Crystal record: ZrWO5 (Cc)

The starting structure is that of Nb2O5 (C2/c), with Nb replaced by equal parts of Zr and W in one ordered arrangement.

Structure relaxed by LDA in the program VASP. Also run on that structure: the hybrid HSE06@PBE (GPAW) and mBJ (VASP). Relaxed separately: the machine-learned potential CHGNet 0.3.0+D3(BJ).

Computing times, on virtual CPUs of a shared server
Method | k-points | One run
LDA (VASP) | 6×6×5 | not given
mBJ (VASP) | 6×6×5 | not given
HSE06@PBE (GPAW) | 3×3×3 | 6.6 min on 4 CPUs
CHGNet 0.3.0+D3(BJ) | n/a | under 1 s on 1 CPU
One run is the wall time to compute the 14-atom cell from scratch, at fixed geometry with those k-points, plus any analysis of its bands, orbitals and charges, which differs between methods.

The HSE06@PBE k-mesh misses a band edge, which was reached by a step of 0.14 eV along the LDA bands. Spin-orbit coupling is left out of the properties listed below, though the crystal holds W. In LDA, the conduction edge lies off the points of symmetry and was only roughly located, which at times puts the electron mass 10% or more off.

Band gap (eV): LDA gives 2.13, HSE06@PBE gives 3.94, mBJ gives 2.91
Formation energy (eV/atom): LDA gives −2.986
Volume per atom (Å³): LDA gives 11.84, CHGNet 0.3.0+D3(BJ) gives 12.70
Bulk modulus (GPa): CHGNet 0.3.0+D3(BJ) gives 84
Harmonic-mean electron mass (m_e): LDA gives 1.168

In LDA the gap is indirect; the valence edge is mainly O p; the conduction edge is mainly W d and O p.

At 0 K, CHGNet 0.3.0+D3(BJ) finds no imaginary vibration in a supercell of 28 atoms.

{"space_group": "Cc (No. 9)", "abc_angstrom": [13.143, 4.812, 5.525], "angles": [90, 108.45, 90], "sites": [["O", "4a", 0.2192, 0.0838, 0.6234], ["O", "4a", 0.302, 0.4369, 0.387], ["O", "4a", 0.488, 0.6029, 0.2773], ["O", "4a", 0.1101, 0.5928, 0.4137], ["O", "4a", 0.395, 0.0484, 0.0414], ["Zr", "4a", 0.13, 0.2471, 0.2454], ["W", "4a", 0.3557, 0.7421, 0.2619]]}

Zr has 6 O at 1.93 to 2.33 Å; W has 6 O at 1.78 to 2.15 Å.